Relaxed structures: Ag4Cu

The amount of Mg in Ag4Cu was varied, by putting it in place of one Ag atom (site 5 of 5) in cells of 20 and 10 atoms. In each cell the atoms and the lattice relaxed.

Ag4Cu (P4/mmm), relaxed in BEEF-vdW (VASP):
{"group": "P4/mmm", "cell": {"a": 2.958, "c": 19.85}, "sites": [["Ag", "1a", 0, 0, 0], ["Ag", "1d", 0.5, 0.5, 0.5], ["Ag", "2g", 0, 0, 0.2138], ["Ag", "2h", 0.5, 0.5, 0.107], ["Ag", "2h", 0.5, 0.5, 0.3208], ["Cu", "2g", 0, 0, 0.4106]]}

Ag4Cu (P4/mmm), relaxed in WC (GPAW):
{"group": "P4/mmm", "cell": {"a": 2.844, "c": 19.445}, "sites": [["Ag", "1a", 0, 0, 0], ["Ag", "1d", 0.5, 0.5, 0.5], ["Ag", "2g", 0, 0, 0.2121], ["Ag", "2h", 0.5, 0.5, 0.1061], ["Ag", "2h", 0.5, 0.5, 0.3185], ["Cu", "2g", 0, 0, 0.4093]]}

Ag4Cu (P4/mmm), relaxed in r2SCAN+SOC (our DFT code):
{"group": "P4/mmm", "cell": {"a": 2.884, "c": 19.354}, "sites": [["Ag", "1a", 0, 0, 0], ["Ag", "1d", 0.5, 0.5, 0.5], ["Ag", "2g", 0, 0, 0.2139], ["Ag", "2h", 0.5, 0.5, 0.107], ["Ag", "2h", 0.5, 0.5, 0.321], ["Cu", "2g", 0, 0, 0.4107]]}

Ag4Cu (P4/mmm), relaxed in HISS (our DFT code):
{"group": "P4/mmm", "cell": {"a": 2.918, "c": 19.543}, "sites": [["Ag", "1a", 0, 0, 0], ["Ag", "1d", 0.5, 0.5, 0.5], ["Ag", "2g", 0, 0, 0.2129], ["Ag", "2h", 0.5, 0.5, 0.1063], ["Ag", "2h", 0.5, 0.5, 0.3192], ["Cu", "2g", 0, 0, 0.4096]]}

Ag4Cu (P4/mmm), relaxed in HSE06 (our DFT code):
{"group": "P4/mmm", "cell": {"a": 2.917, "c": 19.542}, "sites": [["Ag", "1a", 0, 0, 0], ["Ag", "1d", 0.5, 0.5, 0.5], ["Ag", "2g", 0, 0, 0.2128], ["Ag", "2h", 0.5, 0.5, 0.1063], ["Ag", "2h", 0.5, 0.5, 0.3192], ["Cu", "2g", 0, 0, 0.4096]]}

Ag4Cu (P4/mmm), relaxed in LDA (CP2K):
{"group": "P4/mmm", "cell": {"a": 2.825, "c": 19.142}, "sites": [["Ag", "1a", 0, 0, 0], ["Ag", "1d", 0.5, 0.5, 0.5], ["Ag", "2g", 0, 0, 0.2127], ["Ag", "2h", 0.5, 0.5, 0.1064], ["Ag", "2h", 0.5, 0.5, 0.3194], ["Cu", "2g", 0, 0, 0.4097]]}

Mg substituting for Ag (site 5 of 5) in Ag4Cu (P4/mmm), 6.25% Mg, relaxed in r2SCAN (our DFT code):
20
Lattice="-2.8766 2.8766 0 -2.8766 -2.8766 0 2.8766 0 19.4985" pbc="T T T"
Ag -1.438 -1.438 2.046
Ag -1.438 1.438 2.061
Ag -2.877 0 4.135
Ag 0 0 4.135
Mg -1.438 -1.438 6.199
Ag -1.438 1.438 6.245
Cu -2.877 0 8.012
Cu 0 0 8.012
Ag -1.438 -1.438 9.775
Ag -1.438 1.438 9.766
Cu -2.877 0 11.524
Cu 0 0 11.524
Ag -1.438 -1.438 13.278
Ag -1.438 1.438 13.27
Ag -2.877 0 15.35
Ag 0 0 15.35
Ag -1.438 -1.438 17.421
Ag -1.438 1.438 17.411
Ag -2.877 0 19.485
Ag 0 0 19.485

Mg substituting for Ag (site 5 of 5) in Ag4Cu (P4/mmm), 6.25% Mg, relaxed in PBEsol (our DFT code):
20
Lattice="-2.8437 2.8437 0 -2.8437 -2.8437 0 2.8437 0 19.3472" pbc="T T T"
Ag -1.422 -1.422 2.013
Ag -1.422 1.422 2.035
Ag -2.844 0 4.08
Ag 0 0 4.08
Mg -1.422 -1.422 6.122
Ag -1.422 1.422 6.175
Cu -2.844 0 7.945
Cu 0 0 7.945
Ag -1.422 -1.422 9.707
Ag -1.422 1.422 9.692
Cu -2.844 0 11.45
Cu 0 0 11.45
Ag -1.422 -1.422 13.203
Ag -1.422 1.422 13.193
Ag -2.844 0 15.247
Ag 0 0 15.247
Ag -1.422 -1.422 17.294
Ag -1.422 1.422 17.281
Ag -2.844 0 19.33
Ag 0 0 19.33

Mg substituting for Ag (site 5 of 5) in Ag4Cu (P4/mmm), 6.25% Mg, relaxed in BEEF-vdW (VASP):
20
Lattice="-2.9402 2.9402 0 -2.9402 -2.9402 0 2.9402 0 20.0742" pbc="T T T"
Ag -1.47 -1.47 2.111
Ag -1.47 1.47 2.122
Ag -2.94 0 4.258
Ag 0 0 4.258
Mg -1.47 -1.47 6.37
Ag -1.47 1.47 6.41
Cu -2.94 0 8.228
Cu 0 0 8.228
Ag -1.47 -1.47 10.057
Ag -1.47 1.47 10.051
Cu -2.94 0 11.869
Cu 0 0 11.869
Ag -1.47 -1.47 13.681
Ag -1.47 1.47 13.675
Ag -2.94 0 15.811
Ag 0 0 15.811
Ag -1.47 -1.47 17.941
Ag -1.47 1.47 17.935
Ag -2.94 0 20.066
Ag 0 0 20.066

Mg substituting for Ag (site 5 of 5) in Ag4Cu (P4/mmm), 6.25% Mg, relaxed in r2SCAN+SOC (our DFT code):
20
Lattice="-2.8743 2.8743 0 -2.8743 -2.8743 0 2.8743 0 19.5095" pbc="T T T"
Ag -1.437 -1.437 2.046
Ag -1.437 1.437 2.062
Ag -2.874 0 4.136
Ag 0 0 4.136
Mg -1.437 -1.437 6.2
Ag -1.437 1.437 6.247
Cu -2.874 0 8.016
Cu 0 0 8.016
Ag -1.437 -1.437 9.78
Ag -1.437 1.437 9.772
Cu -2.874 0 11.531
Cu 0 0 11.531
Ag -1.437 -1.437 13.288
Ag -1.437 1.437 13.279
Ag -2.874 0 15.36
Ag 0 0 15.36
Ag -1.437 -1.437 17.432
Ag -1.437 1.437 17.422
Ag -2.874 0 19.496
Ag 0 0 19.496

Mg substituting for Ag (site 5 of 5) in Ag4Cu (P4/mmm), 6.25% Mg, relaxed in HISS (our DFT code):
20
Lattice="-2.8971 2.8971 0 -2.8971 -2.8971 0 2.8971 0 19.8177" pbc="T T T"
Ag -1.449 -1.449 2.062
Ag -1.449 1.449 2.078
Ag -2.897 0 4.172
Ag 0 0 4.172
Mg -1.449 -1.449 6.263
Ag -1.449 1.449 6.307
Cu -2.897 0 8.129
Cu 0 0 8.129
Ag -1.449 -1.449 9.946
Ag -1.449 1.449 9.927
Cu -2.897 0 11.737
Cu 0 0 11.737
Ag -1.449 -1.449 13.536
Ag -1.449 1.449 13.526
Ag -2.897 0 15.624
Ag 0 0 15.624
Ag -1.449 -1.449 17.717
Ag -1.449 1.449 17.707
Ag -2.897 0 19.8
Ag 0 0 19.8

Mg substituting for Ag (site 5 of 5) in Ag4Cu (P4/mmm), 6.25% Mg, relaxed in HSE06 (our DFT code):
20
Lattice="-2.8947 2.8947 0 -2.8947 -2.8947 0 2.8947 0 19.8273" pbc="T T T"
Ag -1.447 -1.447 2.064
Ag -1.447 1.447 2.081
Ag -2.895 0 4.177
Ag 0 0 4.177
Mg -1.447 -1.447 6.261
Ag -1.447 1.447 6.312
Cu -2.895 0 8.13
Cu 0 0 8.13
Ag -1.447 -1.447 9.949
Ag -1.447 1.447 9.931
Cu -2.895 0 11.742
Cu 0 0 11.742
Ag -1.447 -1.447 13.542
Ag -1.447 1.447 13.532
Ag -2.895 0 15.633
Ag 0 0 15.633
Ag -1.447 -1.447 17.727
Ag -1.447 1.447 17.717
Ag -2.895 0 19.811
Ag 0 0 19.811

Mg substituting for Ag (site 5 of 5) in Ag4Cu (P4/mmm), 12.5% Mg, relaxed in r2SCAN (our DFT code) (doubtful: the k-mesh, or the interpolation on it, may be too coarse):
10
Lattice="2.8857 0 0 0 2.8857 0 0 0 19.5345" pbc="T T T"
Ag 1.443 1.443 2.064
Ag 0 0 4.162
Mg 1.443 1.443 6.246
Cu 0 0 8.029
Ag 1.443 1.443 9.79
Cu 0 0 11.532
Ag 1.443 1.443 13.281
Ag 0 0 15.368
Ag 1.443 1.443 17.446
Ag 0 0 19.521

Mg substituting for Ag (site 5 of 5) in Ag4Cu (P4/mmm), 12.5% Mg, relaxed in PBEsol (our DFT code) (doubtful: the k-mesh, or the interpolation on it, may be too coarse):
10
Lattice="2.8551 0 0 0 2.8551 0 0 0 19.3633" pbc="T T T"
Ag 1.428 1.428 2.025
Ag 0 0 4.094
Mg 1.428 1.428 6.162
Cu 0 0 7.957
Ag 1.428 1.428 9.714
Cu 0 0 11.454
Ag 1.428 1.428 13.198
Ag 0 0 15.253
Ag 1.428 1.428 17.299
Ag 0 0 19.342

Mg substituting for Ag (site 5 of 5) in Ag4Cu (P4/mmm), 12.5% Mg, relaxed in BEEF-vdW (VASP) (doubtful: the k-mesh, or the interpolation on it, may be too coarse):
10
Lattice="2.9598 0 0 0 2.9598 0 0 0 19.9046" pbc="T T T"
Ag 0 0 0.006
Ag 1.48 1.48 2.131
Ag 0 0 4.277
Mg 1.48 1.48 6.36
Cu 0 0 8.136
Ag 1.48 1.48 9.948
Cu 0 0 11.735
Ag 1.48 1.48 13.529
Ag 0 0 15.661
Ag 1.48 1.48 17.787

Mg substituting for Ag (site 5 of 5) in Ag4Cu (P4/mmm), 12.5% Mg, relaxed in WC (GPAW) (doubtful: the k-mesh, or the interpolation on it, may be too coarse):
10
Lattice="2.8661 0 0 0 2.8661 0 0 0 19.3536" pbc="T T T"
Ag 1.433 1.433 2.027
Ag 0 0 4.095
Mg 1.433 1.433 6.153
Cu 0 0 7.945
Ag 1.433 1.433 9.705
Cu 0 0 11.448
Ag 1.433 1.433 13.195
Ag 0 0 15.247
Ag 1.433 1.433 17.292
Ag 0 0 19.337

Mg substituting for Ag (site 5 of 5) in Ag4Cu (P4/mmm), 12.5% Mg, relaxed in r2SCAN+SOC (our DFT code) (doubtful: the k-mesh, or the interpolation on it, may be too coarse):
10
Lattice="2.8862 0 0 0 2.8862 0 0 0 19.5084" pbc="T T T"
Ag 1.443 1.443 2.061
Ag 0 0 4.155
Mg 1.443 1.443 6.236
Cu 0 0 8.019
Ag 1.443 1.443 9.778
Cu 0 0 11.518
Ag 1.443 1.443 13.265
Ag 0 0 15.348
Ag 1.443 1.443 17.422
Ag 0 0 19.495

Mg substituting for Ag (site 5 of 5) in Ag4Cu (P4/mmm), 12.5% Mg, relaxed in HISS (our DFT code) (doubtful: it relaxed to a cell whose proportions differ from the given one's by over 8%):
10
Lattice="2.999 0 0 0 2.999 0 0 0 18.6556" pbc="T T T"
Ag 1.5 1.5 1.983
Ag 0 0 3.981
Mg 1.5 1.5 5.959
Cu 0 0 7.661
Ag 1.5 1.5 9.335
Cu 0 0 11.01
Ag 1.5 1.5 12.687
Ag 0 0 14.675
Ag 1.5 1.5 16.664
Ag 0 0 18.649

Mg substituting for Ag (site 5 of 5) in Ag4Cu (P4/mmm), 12.5% Mg, relaxed in HSE06 (our DFT code) (doubtful: it relaxed to a cell whose proportions differ from the given one's by over 8%):
10
Lattice="2.9968 0 0 0 2.9968 0 0 0 18.6434" pbc="T T T"
Ag 1.498 1.498 1.983
Ag 0 0 3.983
Mg 1.498 1.498 5.954
Cu 0 0 7.652
Ag 1.498 1.498 9.325
Cu 0 0 11.001
Ag 1.498 1.498 12.679
Ag 0 0 14.668
Ag 1.498 1.498 16.655
Ag 0 0 18.638

Mg substituting for Ag (site 5 of 5) in Ag4Cu (P4/mmm), 12.5% Mg, relaxed in LDA (CP2K) (doubtful: the k-mesh, or the interpolation on it, may be too coarse):
10
Lattice="2.8426 0 0 0 2.8426 0 0 0 19.13" pbc="T T T"
Ag 1.421 1.421 2.004
Ag 0 0 4.046
Mg 1.421 1.421 6.086
Cu 0 0 7.869
Ag 1.421 1.421 9.598
Cu 0 0 11.314
Ag 1.421 1.421 13.033
Ag 0 0 15.065
Ag 1.421 1.421 17.089
Ag 0 0 19.111
